Relaxed structures: CuGaO2

Films of CuGaO2 with (11-20) faces were cut to different thicknesses. Each has the bulk's composition, and bare surfaces. The in-plane lattice was held at the bulk's, and all atoms relaxed.

The (11-20) surface of CuGaO2 (R-3m), 4.5 Å film, relaxed in r2SCAN:
12
Lattice="5.9672 0.0062 0 -1.4793 4.9196 0 0 0 15.9705" pbc="T T F"
O 3.501 1.746 6.488
O 0.987 3.18 6.488
Ga 2.984 0.003 6.628
Cu -0.74 2.46 6.599
Cu 0 0 7.985
O 1.704 0.616 7.985
Ga 2.244 2.463 7.985
O 2.784 4.31 7.985
Ga 2.984 0.003 9.342
Cu -0.74 2.46 9.372
O 3.501 1.746 9.483
O 0.987 3.18 9.483

The (11-20) surface of CuGaO2 (R-3m), 4.5 Å film, relaxed in PBEsol:
12
Lattice="5.9556 0 0 -1.4816 4.9271 0 0 0 15.9705" pbc="T T F"
O 3.496 1.753 6.481
O 0.978 3.174 6.481
Ga 2.978 0 6.625
Cu -0.741 2.464 6.629
Cu 0 0 7.985
O 1.694 0.612 7.985
Ga 2.237 2.464 7.985
O 2.78 4.315 7.985
Ga 2.978 0 9.346
Cu -0.741 2.464 9.342
O 3.496 1.753 9.489
O 0.978 3.174 9.489

The (11-20) surface of CuGaO2 (R-3m), 4.5 Å film, relaxed in r2SCAN+D4:
12
Lattice="5.9561 0.01 0 -1.4734 4.8999 0 0 0 15.9705" pbc="T T F"
O 3.495 1.746 6.486
O 0.988 3.164 6.486
Ga 2.978 0.005 6.626
Cu -0.737 2.45 6.598
Cu 0 0 7.985
O 1.702 0.612 7.985
Ga 2.241 2.455 7.985
O 2.781 4.298 7.985
Ga 2.978 0.005 9.344
Cu -0.737 2.45 9.373
O 3.495 1.746 9.484
O 0.988 3.164 9.484

The (11-20) surface of CuGaO2 (R-3m), 5.9 Å film, relaxed in r2SCAN:
16
Lattice="5.9672 0.0062 0 -1.4793 4.9196 0 0 0 17.4557" pbc="T T F"
O 3.507 1.735 6.443
O 0.981 3.191 6.443
Cu -0.74 2.46 6.568
Ga 2.984 0.003 6.76
Ga 2.244 2.463 7.753
O 1.723 0.621 8.037
O 2.765 4.305 8.037
Cu 0 0 8.093
O 3.505 1.845 9.419
Cu -0.74 2.46 9.363
O 0.983 3.081 9.419
Ga 2.984 0.003 9.703
Ga 2.244 2.463 10.695
Cu 0 0 10.888
O 1.72 0.731 11.012
O 2.768 4.195 11.012

The (11-20) surface of CuGaO2 (R-3m), 5.9 Å film, relaxed in PBEsol:
16
Lattice="5.9556 0 0 -1.4816 4.9271 0 0 0 17.4557" pbc="T T F"
O 3.503 1.74 6.435
O 0.971 3.187 6.435
Cu -0.741 2.464 6.599
Ga 2.978 0 6.757
Ga 2.237 2.464 7.755
O 1.715 0.615 8.041
O 2.759 4.312 8.041
Cu 0 0 8.108
Cu -0.741 2.464 9.347
O 3.5 1.848 9.415
O 0.974 3.079 9.415
Ga 2.978 0 9.701
Ga 2.237 2.464 10.699
Cu 0 0 10.857
O 1.712 0.723 11.02
O 2.762 4.204 11.02

The (11-20) surface of CuGaO2 (R-3m), 5.9 Å film, relaxed in r2SCAN+D4:
16
Lattice="5.9561 0.01 0 -1.4734 4.8999 0 0 0 17.4557" pbc="T T F"
O 3.501 1.735 6.445
O 0.982 3.175 6.445
Cu -0.737 2.45 6.573
Ga 2.978 0.005 6.756
Ga 2.241 2.455 7.761
O 1.721 0.615 8.039
O 2.762 4.295 8.039
Cu 0 0 8.095
O 3.498 1.845 9.416
Cu -0.737 2.45 9.36
O 0.984 3.065 9.416
Ga 2.978 0.005 9.695
Ga 2.241 2.455 10.699
Cu 0 0 10.882
O 1.719 0.725 11.011
O 2.764 4.185 11.011

The (11-20) surface of CuGaO2 (R-3m), 7.4 Å film, relaxed in r2SCAN:
20
Lattice="5.9672 0.0062 0 -1.4793 4.9196 0 0 0 18.941" pbc="T T F"
O 3.5 1.754 6.481
O 0.988 3.172 6.481
Cu -0.74 2.46 6.596
Ga 2.984 0.003 6.675
Ga 2.244 2.463 7.892
O 1.732 0.579 8.009
O 2.756 4.346 8.009
Cu 0 0 8.066
Ga 2.984 0.003 9.47
O 3.45 1.907 9.47
Cu -0.74 2.46 9.47
O 1.038 3.018 9.47
Cu 0 0 10.875
O 1.732 0.579 10.932
O 2.756 4.346 10.932
Ga 2.244 2.463 11.049
Ga 2.984 0.003 12.266
Cu -0.74 2.46 12.345
O 3.5 1.754 12.46
O 0.988 3.172 12.46

The (11-20) surface of CuGaO2 (R-3m), 7.4 Å film, relaxed in PBEsol:
20
Lattice="5.9556 0 0 -1.4816 4.9271 0 0 0 18.941" pbc="T T F"
O 3.496 1.76 6.473
O 0.978 3.167 6.473
Cu -0.741 2.464 6.63
Ga 2.978 0 6.67
Ga 2.237 2.464 7.889
O 1.722 0.577 8.007
O 2.752 4.35 8.007
Cu 0 0 8.079
Ga 2.978 0 9.47
O 3.445 1.91 9.47
Cu -0.741 2.464 9.47
O 1.029 3.018 9.47
Cu 0 0 10.862
O 1.722 0.577 10.934
O 2.752 4.35 10.934
Ga 2.237 2.464 11.052
Ga 2.978 0 12.271
Cu -0.741 2.464 12.311
O 3.496 1.76 12.468
O 0.978 3.167 12.468

The (11-20) surface of CuGaO2 (R-3m), 7.4 Å film, relaxed in r2SCAN+D4:
20
Lattice="5.9561 0.01 0 -1.4734 4.8999 0 0 0 18.941" pbc="T T F"
O 3.494 1.753 6.484
O 0.989 3.157 6.484
Cu -0.737 2.45 6.607
Ga 2.978 0.005 6.676
Ga 2.241 2.455 7.896
O 1.729 0.577 8.012
O 2.754 4.333 8.012
Cu 0 0 8.074
Ga 2.978 0.005 9.47
O 3.445 1.904 9.47
Cu -0.737 2.45 9.47
O 1.037 3.006 9.47
Cu 0 0 10.867
O 1.729 0.577 10.929
O 2.754 4.333 10.929
Ga 2.241 2.455 11.045
Ga 2.978 0.005 12.265
Cu -0.737 2.45 12.334
O 3.494 1.753 12.457
O 0.989 3.157 12.457

The (11-20) surface of CuGaO2 (R-3m), 8.9 Å film, relaxed in r2SCAN:
24
Lattice="5.9672 0.0062 0 -1.4793 4.9196 0 0 0 20.4262" pbc="T T F"
O 3.499 1.749 6.47
O 0.989 3.177 6.47
Cu -0.74 2.46 6.592
Ga 2.984 0.003 6.713
Ga 2.244 2.463 7.844
O 1.732 0.582 8.035
O 2.755 4.344 8.035
Cu 0 0 8.093
O 3.457 1.914 9.435
Cu -0.74 2.46 9.43
O 1.03 3.012 9.435
Ga 2.984 0.003 9.554
Ga 2.244 2.463 10.872
Cu 0 0 10.996
O 1.77 0.552 10.992
O 2.718 4.374 10.992
Cu -0.74 2.46 12.333
O 3.495 1.884 12.391
O 0.993 3.042 12.391
Ga 2.984 0.003 12.582
Ga 2.244 2.463 13.713
Cu 0 0 13.834
O 1.728 0.717 13.956
O 2.759 4.208 13.956

The (11-20) surface of CuGaO2 (R-3m), 8.9 Å film, relaxed in PBEsol:
24
Lattice="5.9556 0 0 -1.4816 4.9271 0 0 0 20.4262" pbc="T T F"
O 3.496 1.754 6.46
O 0.978 3.173 6.46
Cu -0.741 2.464 6.625
Ga 2.978 0 6.708
Ga 2.237 2.464 7.84
O 1.723 0.579 8.035
O 2.751 4.348 8.035
Cu 0 0 8.107
O 3.454 1.915 9.432
Cu -0.741 2.464 9.427
O 1.02 3.012 9.432
Ga 2.978 0 9.553
Ga 2.237 2.464 10.873
Cu 0 0 10.999
O 1.761 0.548 10.994
O 2.713 4.379 10.994
Cu -0.741 2.464 12.319
O 3.492 1.885 12.392
O 0.982 3.042 12.392
Ga 2.978 0 12.586
Ga 2.237 2.464 13.718
Cu 0 0 13.801
O 1.719 0.71 13.966
O 2.755 4.217 13.966

The (11-20) surface of CuGaO2 (R-3m), 8.9 Å film, relaxed in r2SCAN+D4:
24
Lattice="5.9561 0.01 0 -1.4734 4.8999 0 0 0 20.4262" pbc="T T F"
O 3.493 1.748 6.477
O 0.989 3.162 6.477
Cu -0.737 2.45 6.607
Ga 2.978 0.005 6.717
Ga 2.241 2.455 7.853
O 1.729 0.579 8.042
O 2.753 4.331 8.042
Cu 0 0 8.107
O 3.454 1.91 9.437
Cu -0.737 2.45 9.437
O 1.029 3 9.437
Ga 2.978 0.005 9.554
Ga 2.241 2.455 10.872
Cu 0 0 10.989
O 1.766 0.55 10.989
O 2.717 4.36 10.989
Cu -0.737 2.45 12.319
O 3.49 1.881 12.384
O 0.993 3.029 12.384
Ga 2.978 0.005 12.573
Ga 2.241 2.455 13.709
Cu 0 0 13.82
O 1.726 0.712 13.95
O 2.757 4.198 13.95
